Relaxed structures: Zr3N4

In Zr3N4, one Zr atom in 12 was replaced by Y or In. All runs used one cell of 28 atoms, in which the atoms and the lattice relaxed.

Zr3N4 (I-43d), relaxed in r2SCAN+SOC:
{"group": "I-43d", "cell": {"a": 6.776}, "sites": [["N", "16c", 0.0647, 0.0647, 0.0647], ["Zr", "12a", 0, 0.25, 0.375]]}

Y substituting for Zr in Zr3N4 (I-43d), 1 in 12, relaxed in r2SCAN:
{"group": "P-4", "cell": {"a": 6.81, "c": 6.788}, "sites": [["N", "4h", 0.0647, 0.3139, 0.9405], ["N", "4h", 0.0649, 0.183, 0.3084], ["N", "4h", 0.1726, 0.5713, 0.5612], ["N", "4h", 0.311, 0.5649, 0.1852], ["Y", "1d", 0.5, 0.5, 0.5], ["Zr", "1a", 0, 0, 0], ["Zr", "2g", 0, 0.5, 0.2517], ["Zr", "4h", 0.1221, 0.251, 0.6251], ["Zr", "4h", 0.2492, 0.6276, 0.8751]]}

Y substituting for Zr in Zr3N4 (I-43d), 1 in 12, relaxed in PBEsol:
{"group": "P-4", "cell": {"a": 6.742, "c": 6.728}, "sites": [["N", "4h", 0.0688, 0.3183, 0.9444], ["N", "4h", 0.0694, 0.179, 0.3042], ["N", "4h", 0.1695, 0.5746, 0.5566], ["N", "4h", 0.3152, 0.5696, 0.1886], ["Y", "1d", 0.5, 0.5, 0.5], ["Zr", "1a", 0, 0, 0], ["Zr", "2g", 0, 0.5, 0.2511], ["Zr", "4h", 0.1235, 0.2501, 0.6252], ["Zr", "4h", 0.2491, 0.6268, 0.8747]]}

Y substituting for Zr in Zr3N4 (I-43d), 1 in 12, relaxed in r2SCAN+SOC:
{"group": "P-4", "cell": {"a": 6.811, "c": 6.788}, "sites": [["N", "4h", 0.0647, 0.3139, 0.9404], ["N", "4h", 0.0649, 0.183, 0.3084], ["N", "4h", 0.1726, 0.5713, 0.5613], ["N", "4h", 0.3109, 0.5648, 0.1852], ["Y", "1d", 0.5, 0.5, 0.5], ["Zr", "1a", 0, 0, 0], ["Zr", "2g", 0, 0.5, 0.2517], ["Zr", "4h", 0.1221, 0.251, 0.6251], ["Zr", "4h", 0.2492, 0.6276, 0.8751]]}

In substituting for Zr in Zr3N4 (I-43d), 1 in 12, relaxed in r2SCAN:
{"group": "P-4", "cell": {"a": 6.783, "c": 6.803}, "sites": [["In", "1d", 0.5, 0.5, 0.5], ["N", "4h", 0.0621, 0.314, 0.9366], ["N", "4h", 0.0672, 0.1843, 0.3086], ["N", "4h", 0.1788, 0.5645, 0.5541], ["N", "4h", 0.3086, 0.5677, 0.1785], ["Zr", "1a", 0, 0, 0], ["Zr", "2g", 0, 0.5, 0.2458], ["Zr", "4h", 0.1289, 0.2505, 0.6233], ["Zr", "4h", 0.2516, 0.6246, 0.8693]]}

In substituting for Zr in Zr3N4 (I-43d), 1 in 12, relaxed in PBEsol:
{"group": "P-4", "cell": {"a": 6.719, "c": 6.742}, "sites": [["In", "1d", 0.5, 0.5, 0.5], ["N", "4h", 0.0667, 0.3184, 0.9414], ["N", "4h", 0.0714, 0.1798, 0.3043], ["N", "4h", 0.1739, 0.5684, 0.55], ["N", "4h", 0.3124, 0.5724, 0.1821], ["Zr", "1a", 0, 0, 0], ["Zr", "2g", 0, 0.5, 0.2456], ["Zr", "4h", 0.1286, 0.2501, 0.6236], ["Zr", "4h", 0.2515, 0.6245, 0.8692]]}

In substituting for Zr in Zr3N4 (I-43d), 1 in 12, relaxed in r2SCAN+SOC:
{"group": "P-4", "cell": {"a": 6.784, "c": 6.803}, "sites": [["In", "1d", 0.5, 0.5, 0.5], ["N", "4h", 0.0622, 0.3139, 0.9366], ["N", "4h", 0.0672, 0.1843, 0.3086], ["N", "4h", 0.1788, 0.5646, 0.5541], ["N", "4h", 0.3086, 0.5677, 0.1785], ["Zr", "1a", 0, 0, 0], ["Zr", "2g", 0, 0.5, 0.2459], ["Zr", "4h", 0.129, 0.2505, 0.6233], ["Zr", "4h", 0.2516, 0.6246, 0.8693]]}
